Relaxed structures: PtS2

The amount of Sb in PtS2 was varied, by putting it in place of one S atom in cells of 54, 27 and 18 atoms. In each cell the atoms and the lattice relaxed.

PtS2 (P-3m1), relaxed in vdW-DF3-opt2 (Quantum ESPRESSO):
{"group": "P-3m1", "cell": {"a": 3.59, "c": 4.819}, "sites": [["Pt", "1a", 0, 0, 0], ["S", "2d", "1/3", "2/3", 0.7473]]}

PtS2 (P-3m1), relaxed in r2SCAN+rVV10+SOC (our DFT code):
{"group": "P-3m1", "cell": {"a": 3.549, "c": 5.151}, "sites": [["Pt", "1a", 0, 0, 0], ["S", "2d", "1/3", "2/3", 0.7615]]}

PtS2 (P-3m1), relaxed in optB88-vdW (CP2K):
{"group": "P-3m1", "cell": {"a": 3.599, "c": 5.131}, "sites": [["Pt", "1a", 0, 0, 0], ["S", "2d", "1/3", "2/3", 0.7568]]}

Sb substituting for S in PtS2 (P-3m1), 2.78% Sb, relaxed in r2SCAN+rVV10 (our DFT code):
{"group": "R3m", "cell": {"a": 10.722, "c": 30.007}, "sites": [["Pt", "9b", 0.1044, 0.5522, 0.5541], ["Pt", "9b", 0.1106, 0.2212, 0.2252], ["Pt", "9b", 0.1108, 0.2216, 0.3877], ["Pt", "9b", 0.1109, 0.2218, 0.5557], ["Pt", "9b", 0.111, 0.5555, 0.3892], ["Pt", "9b", 0.1111, 0.5555, 0.7218], ["S", "3a", 0, 0, 0.0148], ["S", "3a", 0, 0, 0.1851], ["S", "3a", 0, 0, 0.3461], ["S", "3a", 0, 0, 0.5159], ["S", "3a", 0, 0, 0.6821], ["S", "9b", 0.216, 0.108, 0.2675], ["S", "9b", 0.2175, 0.1087, 0.9265], ["S", "9b", 0.2205, 0.1102, 0.5969], ["S", "9b", 0.2205, 0.1103, 0.4282], ["S", "9b", 0.2212, 0.1106, 0.0958], ["S", "9b", 0.2218, 0.1109, 0.7632], ["S", "18c", 0.0004, 0.335, 0.3481], ["S", "18c", 0.0018, 0.3392, 0.8491], ["Sb", "3a", 0, 0, 0.8367]]}

Sb substituting for S in PtS2 (P-3m1), 2.78% Sb, relaxed in rVV10 (our DFT code):
{"group": "R3m", "cell": {"a": 10.927, "c": 30.029}, "sites": [["Pt", "9b", 0.1045, 0.5523, 0.5548], ["Pt", "9b", 0.1105, 0.2211, 0.2252], ["Pt", "9b", 0.1108, 0.2216, 0.3877], ["Pt", "9b", 0.1108, 0.5554, 0.3887], ["Pt", "9b", 0.111, 0.2219, 0.556], ["Pt", "9b", 0.1111, 0.5555, 0.7216], ["S", "3a", 0, 0, 0.014], ["S", "3a", 0, 0, 0.1843], ["S", "3a", 0, 0, 0.3454], ["S", "3a", 0, 0, 0.5154], ["S", "3a", 0, 0, 0.6809], ["S", "9b", 0.2151, 0.1075, 0.2682], ["S", "9b", 0.218, 0.109, 0.9277], ["S", "9b", 0.2207, 0.1103, 0.4288], ["S", "9b", 0.2208, 0.1104, 0.5977], ["S", "9b", 0.2215, 0.1107, 0.0962], ["S", "9b", 0.2218, 0.1109, 0.7633], ["S", "18c", 0.0002, 0.3344, 0.3473], ["S", "18c", 0.0019, 0.3386, 0.8488], ["Sb", "3a", 0, 0, 0.8366]]}

Sb substituting for S in PtS2 (P-3m1), 2.78% Sb, relaxed in vdW-DF3-opt2 (Quantum ESPRESSO):
{"group": "R3m", "cell": {"a": 10.814, "c": 28.898}, "sites": [["Pt", "9b", 0.1042, 0.5521, 0.5555], ["Pt", "9b", 0.1106, 0.2212, 0.2253], ["Pt", "9b", 0.1108, 0.2217, 0.3874], ["Pt", "9b", 0.1109, 0.5554, 0.3883], ["Pt", "9b", 0.111, 0.222, 0.5562], ["Pt", "9b", 0.111, 0.5555, 0.7213], ["S", "3a", 0, 0, 0.0129], ["S", "3a", 0, 0, 0.1836], ["S", "3a", 0, 0, 0.3443], ["S", "3a", 0, 0, 0.5148], ["S", "3a", 0, 0, 0.6797], ["S", "9b", 0.2151, 0.1075, 0.2692], ["S", "9b", 0.2184, 0.1092, 0.929], ["S", "9b", 0.2207, 0.1103, 0.4293], ["S", "9b", 0.2209, 0.1104, 0.5987], ["S", "9b", 0.2215, 0.1108, 0.0967], ["S", "9b", 0.2216, 0.1108, 0.7638], ["S", "18c", 0.0001, 0.3341, 0.3461], ["S", "18c", 0.0017, 0.338, 0.8482], ["Sb", "3a", 0, 0, 0.8362]]}

Sb substituting for S in PtS2 (P-3m1), 2.78% Sb, relaxed in r2SCAN+rVV10+SOC (our DFT code):
{"group": "R3m", "cell": {"a": 10.712, "c": 30.177}, "sites": [["Pt", "9b", 0.1043, 0.5521, 0.5541], ["Pt", "9b", 0.1106, 0.2213, 0.2251], ["Pt", "9b", 0.1108, 0.2216, 0.3878], ["Pt", "9b", 0.1109, 0.2219, 0.5557], ["Pt", "9b", 0.111, 0.5555, 0.3893], ["Pt", "9b", 0.1111, 0.5555, 0.7218], ["S", "3a", 0, 0, 0.015], ["S", "3a", 0, 0, 0.1851], ["S", "3a", 0, 0, 0.3464], ["S", "3a", 0, 0, 0.5159], ["S", "3a", 0, 0, 0.6823], ["S", "9b", 0.2163, 0.1081, 0.2672], ["S", "9b", 0.2175, 0.1088, 0.9264], ["S", "9b", 0.2205, 0.1102, 0.5968], ["S", "9b", 0.2206, 0.1103, 0.4281], ["S", "9b", 0.2213, 0.1106, 0.0957], ["S", "9b", 0.2219, 0.111, 0.7631], ["S", "18c", 0.0004, 0.335, 0.3483], ["S", "18c", 0.0017, 0.3391, 0.8492], ["Sb", "3a", 0, 0, 0.8369]]}

Sb substituting for S in PtS2 (P-3m1), 2.78% Sb, relaxed in optB88-vdW (CP2K):
{"group": "R3m", "cell": {"a": 10.852, "c": 30.492}, "sites": [["Pt", "9b", 0.2187, 0.4374, 0.7783], ["Pt", "9b", 0.2212, 0.1106, 0.7746], ["Pt", "9b", 0.2215, 0.1107, 0.6126], ["Pt", "9b", 0.2218, 0.1109, 0.4439], ["Pt", "9b", 0.2221, 0.4442, 0.9448], ["Pt", "9b", 0.2222, 0.4444, 0.6119], ["S", "3a", 0, 0, 0.3187], ["S", "3a", 0, 0, 0.4841], ["S", "3a", 0, 0, 0.6542], ["S", "3a", 0, 0, 0.815], ["S", "3a", 0, 0, 0.9857], ["S", "9b", 0.1079, 0.2158, 0.7323], ["S", "9b", 0.1091, 0.2182, 0.0725], ["S", "9b", 0.1103, 0.2206, 0.4026], ["S", "9b", 0.1104, 0.2207, 0.5718], ["S", "9b", 0.1108, 0.2216, 0.9043], ["S", "9b", 0.1109, 0.5554, 0.9042], ["S", "18c", 0.0011, 0.3334, 0.9858], ["S", "18c", 0.0055, 0.3352, 0.484], ["Sb", "3a", 0, 0, 0.1628]]}

Sb substituting for S in PtS2 (P-3m1), 5.56% Sb, relaxed in r2SCAN+rVV10 (our DFT code):
{"group": "R3m", "cell": {"a": 10.781, "c": 14.762}, "sites": [["Pt", "9b", 0.1044, 0.5522, 0.5533], ["Pt", "9b", 0.11, 0.22, 0.2254], ["Pt", "9b", 0.1109, 0.5554, 0.2225], ["S", "3a", 0, 0, 0.143], ["S", "3a", 0, 0, 0.4751], ["S", "9b", 0.2136, 0.1068, 0.3113], ["S", "9b", 0.2173, 0.1087, 0.9659], ["S", "9b", 0.2203, 0.1101, 0.6382], ["S", "18c", 0.0011, 0.3374, 0.8079], ["Sb", "3a", 0, 0, 0.7846]]}

Sb substituting for S in PtS2 (P-3m1), 5.56% Sb, relaxed in rVV10 (our DFT code):
{"group": "R3m", "cell": {"a": 10.982, "c": 14.887}, "sites": [["Pt", "9b", 0.1047, 0.5524, 0.8876], ["Pt", "9b", 0.1099, 0.2197, 0.5586], ["Pt", "9b", 0.1106, 0.5553, 0.5552], ["S", "3a", 0, 0, 0.475], ["S", "3a", 0, 0, 0.8064], ["S", "9b", 0.213, 0.1065, 0.6456], ["S", "9b", 0.2178, 0.1089, 0.3007], ["S", "9b", 0.2208, 0.1104, 0.9713], ["S", "18c", 0.0016, 0.3371, 0.1406], ["Sb", "3a", 0, 0, 0.1178]]}

Sb substituting for S in PtS2 (P-3m1), 5.56% Sb, relaxed in vdW-DF3-opt2 (Quantum ESPRESSO):
{"group": "R3m", "cell": {"a": 10.866, "c": 14.274}, "sites": [["Pt", "9b", 0.1043, 0.5521, 0.5553], ["Pt", "9b", 0.1099, 0.2197, 0.2248], ["Pt", "9b", 0.1105, 0.5552, 0.2216], ["S", "3a", 0, 0, 0.1388], ["S", "3a", 0, 0, 0.4704], ["S", "9b", 0.2131, 0.1065, 0.3141], ["S", "9b", 0.2183, 0.1091, 0.97], ["S", "9b", 0.2206, 0.1103, 0.6395], ["S", "18c", 0.0016, 0.3367, 0.8052], ["Sb", "3a", 0, 0, 0.7831]]}

Sb substituting for S in PtS2 (P-3m1), 5.56% Sb, relaxed in r2SCAN+rVV10+SOC (our DFT code):
{"group": "R3m", "cell": {"a": 10.767, "c": 14.876}, "sites": [["Pt", "9b", 0.1043, 0.5521, 0.5534], ["Pt", "9b", 0.11, 0.2201, 0.2253], ["Pt", "9b", 0.1109, 0.5554, 0.2226], ["S", "3a", 0, 0, 0.1434], ["S", "3a", 0, 0, 0.4756], ["S", "9b", 0.2141, 0.107, 0.3106], ["S", "9b", 0.2173, 0.1087, 0.9655], ["S", "9b", 0.2204, 0.1102, 0.6379], ["S", "18c", 0.001, 0.3374, 0.8083], ["Sb", "3a", 0, 0, 0.7852]]}

Sb substituting for S in PtS2 (P-3m1), 5.56% Sb, relaxed in optB88-vdW (CP2K):
{"group": "R3m", "cell": {"a": 10.906, "c": 15.139}, "sites": [["Pt", "9b", 0.104, 0.552, 0.8877], ["Pt", "9b", 0.1099, 0.2198, 0.5586], ["Pt", "9b", 0.1108, 0.5554, 0.5553], ["S", "3a", 0, 0, 0.4764], ["S", "3a", 0, 0, 0.8077], ["S", "9b", 0.2136, 0.1068, 0.6444], ["S", "9b", 0.2181, 0.1091, 0.2997], ["S", "9b", 0.2212, 0.1106, 0.9702], ["S", "18c", 0.0016, 0.3374, 0.1416], ["Sb", "3a", 0, 0, 0.1189]]}

Sb substituting for S in PtS2 (P-3m1), 8.33% Sb, relaxed in r2SCAN+rVV10 (our DFT code):
{"group": "P31m", "cell": {"a": 6.263, "c": 9.641}, "sites": [["Pt", "3c", 0, 0.3328, 0.4983], ["Pt", "3c", 0, 0.3406, 0.0043], ["S", "1a", 0, 0, 0.3707], ["S", "2b", "1/3", "2/3", 0.3756], ["S", "2b", "1/3", "2/3", 0.8813], ["S", "3c", 0, 0.6714, 0.6229], ["S", "3c", 0, 0.6855, 0.1302], ["Sb", "1a", 0, 0, 0.8484]]}

Sb substituting for S in PtS2 (P-3m1), 8.33% Sb, relaxed in rVV10 (our DFT code):
{"group": "P31m", "cell": {"a": 6.377, "c": 9.815}, "sites": [["Pt", "3c", 0, 0.6601, 0.9934], ["Pt", "3c", 0, 0.6671, 0.5036], ["S", "1a", 0, 0, 0.6314], ["S", "2b", "1/3", "2/3", 0.1168], ["S", "2b", "1/3", "2/3", 0.6263], ["S", "3c", 0, 0.3143, 0.8677], ["S", "3c", 0, 0.3295, 0.3791], ["Sb", "1a", 0, 0, 0.151]]}

Sb substituting for S in PtS2 (P-3m1), 8.33% Sb, relaxed in optB86b-vdW (VASP):
{"group": "P31m", "cell": {"a": 6.301, "c": 9.5}, "sites": [["Pt", "3c", 0, 0.3329, 0.4964], ["Pt", "3c", 0, 0.3407, 0.0066], ["S", "1a", 0, 0, 0.3659], ["S", "2b", "1/3", "2/3", 0.3718], ["S", "2b", "1/3", "2/3", 0.8807], ["S", "3c", 0, 0.6713, 0.6233], ["S", "3c", 0, 0.6854, 0.1344], ["Sb", "1a", 0, 0, 0.8469]]}

Sb substituting for S in PtS2 (P-3m1), 8.33% Sb, relaxed in vdW-DF3-opt2 (Quantum ESPRESSO):
{"group": "P31m", "cell": {"a": 6.304, "c": 9.455}, "sites": [["Pt", "3c", 0, 0.333, 0.4956], ["Pt", "3c", 0, 0.3407, 0.0076], ["S", "1a", 0, 0, 0.3645], ["S", "2b", "1/3", "2/3", 0.3705], ["S", "2b", "1/3", "2/3", 0.8811], ["S", "3c", 0, 0.6711, 0.6229], ["S", "3c", 0, 0.6851, 0.1358], ["Sb", "1a", 0, 0, 0.8467]]}

Sb substituting for S in PtS2 (P-3m1), 8.33% Sb, relaxed in r2SCAN+rVV10+SOC (our DFT code):
{"group": "P31m", "cell": {"a": 6.256, "c": 9.716}, "sites": [["Pt", "3c", 0, 0.3328, 0.4986], ["Pt", "3c", 0, 0.3408, 0.0041], ["S", "1a", 0, 0, 0.3721], ["S", "2b", "1/3", "2/3", 0.3764], ["S", "2b", "1/3", "2/3", 0.8816], ["S", "3c", 0, 0.6709, 0.6224], ["S", "3c", 0, 0.6851, 0.1292], ["Sb", "1a", 0, 0, 0.8492]]}

Sb substituting for S in PtS2 (P-3m1), 8.33% Sb, relaxed in optB88-vdW (CP2K):
{"group": "P31m", "cell": {"a": 6.334, "c": 9.955}, "sites": [["Pt", "3c", 0, 0.3328, 0.4948], ["Pt", "3c", 0, 0.3404, 0.0085], ["S", "1a", 0, 0, 0.369], ["S", "2b", "1/3", "2/3", 0.3733], ["S", "2b", "1/3", "2/3", 0.8861], ["S", "3c", 0, 0.6691, 0.6179], ["S", "3c", 0, 0.6845, 0.1324], ["Sb", "1a", 0, 0, 0.8512]]}
